Relaxed structures: Mg2Pd6B

A uniaxial stress strained Mg2Pd6B along [110]. Positive strain is tensile. Indices refer to the conventional cell of the ordered crystal (Fm-3m). The atoms and the rest of the lattice relaxed, so that the only stress is the imposed one.

Mg2Pd6B (Fm-3m), relaxed in MS-PBEl (VASP):
{"group": "Fm-3m", "cell": {"a": 8.044}, "sites": [["B", "4a", 0, 0, 0], ["Mg", "8c", 0.25, 0.25, 0.25], ["Pd", "24e", 0, 0, 0.2563]]}

Mg2Pd6B (Fm-3m), -1.5% uniaxial strain along [110], relaxed in r2SCAN (VASP):
{"group": "Immm", "cell": {"a": 5.614, "b": 5.712, "c": 8.121}, "sites": [["B", "2a", 0, 0, 0], ["Mg", "4j", 0, 0.5, 0.2505], ["Pd", "4i", 0, 0, 0.2553], ["Pd", "8n", 0.2435, 0.2424, 0.5]]}

Mg2Pd6B (Fm-3m), -1.5% uniaxial strain along [110], relaxed in PBEsol (VASP):
{"group": "Immm", "cell": {"a": 5.578, "b": 5.676, "c": 8.07}, "sites": [["B", "2a", 0, 0, 0], ["Mg", "4j", 0, 0.5, 0.2506], ["Pd", "4i", 0, 0, 0.2557], ["Pd", "8n", 0.2431, 0.2418, 0.5]]}

Mg2Pd6B (Fm-3m), -1.5% uniaxial strain along [110], relaxed in MS-PBEl (VASP):
{"group": "Immm", "cell": {"a": 5.603, "b": 5.698, "c": 8.107}, "sites": [["B", "2a", 0, 0, 0], ["Mg", "4j", 0, 0.5, 0.2506], ["Pd", "4i", 0, 0, 0.2551], ["Pd", "8n", 0.2435, 0.2424, 0.5]]}

Mg2Pd6B (Fm-3m), +1.5% uniaxial strain along [110], relaxed in r2SCAN (VASP):
{"group": "Immm", "cell": {"a": 5.688, "b": 5.785, "c": 7.997}, "sites": [["B", "2a", 0, 0, 0], ["Mg", "4j", 0, 0.5, 0.2503], ["Pd", "4i", 0, 0, 0.2576], ["Pd", "8n", 0.2447, 0.2439, 0.5]]}

Mg2Pd6B (Fm-3m), +1.5% uniaxial strain along [110], relaxed in PBEsol (VASP):
{"group": "Immm", "cell": {"a": 5.652, "b": 5.748, "c": 7.947}, "sites": [["B", "2a", 0, 0, 0], ["Mg", "4j", 0, 0.5, 0.2505], ["Pd", "4i", 0, 0, 0.2581], ["Pd", "8n", 0.2443, 0.2434, 0.5]]}

Mg2Pd6B (Fm-3m), +1.5% uniaxial strain along [110], relaxed in MS-PBEl (VASP):
{"group": "Immm", "cell": {"a": 5.678, "b": 5.773, "c": 7.98}, "sites": [["B", "2a", 0, 0, 0], ["Mg", "4j", 0, 0.5, 0.2504], ["Pd", "4i", 0, 0, 0.2576], ["Pd", "8n", 0.2448, 0.244, 0.5]]}

Mg2Pd6B (Fm-3m), +3% uniaxial strain along [110], relaxed in r2SCAN (VASP):
{"group": "Immm", "cell": {"a": 5.679, "b": 5.87, "c": 7.932}, "sites": [["B", "2a", 0, 0, 0], ["Mg", "4j", 0, 0.5, 0.2505], ["Pd", "4i", 0, 0, 0.2589], ["Pd", "8n", 0.2457, 0.2445, 0.5]]}

Mg2Pd6B (Fm-3m), +3% uniaxial strain along [110], relaxed in PBEsol (VASP):
{"group": "Immm", "cell": {"a": 5.643, "b": 5.833, "c": 7.881}, "sites": [["B", "2a", 0, 0, 0], ["Mg", "4j", 0, 0.5, 0.2508], ["Pd", "4i", 0, 0, 0.2595], ["Pd", "8n", 0.2454, 0.2439, 0.5]]}

Mg2Pd6B (Fm-3m), +3% uniaxial strain along [110], relaxed in MS-PBEl (VASP):
{"group": "Immm", "cell": {"a": 5.671, "b": 5.858, "c": 7.913}, "sites": [["B", "2a", 0, 0, 0], ["Mg", "4j", 0, 0.5, 0.2506], ["Pd", "4i", 0, 0, 0.2591], ["Pd", "8n", 0.2459, 0.2447, 0.5]]}

Mg2Pd6B (Fm-3m), +3% uniaxial strain along [110], other dimensions held, relaxed in r2SCAN (VASP):
{"group": "Immm", "cell": {"a": 5.699, "b": 5.87, "c": 8.06}, "sites": [["B", "2a", 0, 0, 0], ["Mg", "4j", 0, 0.5, 0.2504], ["Pd", "4i", 0, 0, 0.2572], ["Pd", "8n", 0.2454, 0.2442, 0.5]]}

Mg2Pd6B (Fm-3m), +3% uniaxial strain along [110], other dimensions held, relaxed in PBEsol (VASP):
{"group": "Immm", "cell": {"a": 5.663, "b": 5.833, "c": 8.009}, "sites": [["B", "2a", 0, 0, 0], ["Mg", "4j", 0, 0.5, 0.2507], ["Pd", "4i", 0, 0, 0.2577], ["Pd", "8n", 0.245, 0.2435, 0.5]]}

Mg2Pd6B (Fm-3m), +3% uniaxial strain along [110], other dimensions held, relaxed in MS-PBEl (VASP):
{"group": "Immm", "cell": {"a": 5.688, "b": 5.858, "c": 8.044}, "sites": [["B", "2a", 0, 0, 0], ["Mg", "4j", 0, 0.5, 0.2505], ["Pd", "4i", 0, 0, 0.2572], ["Pd", "8n", 0.2455, 0.2444, 0.5]]}
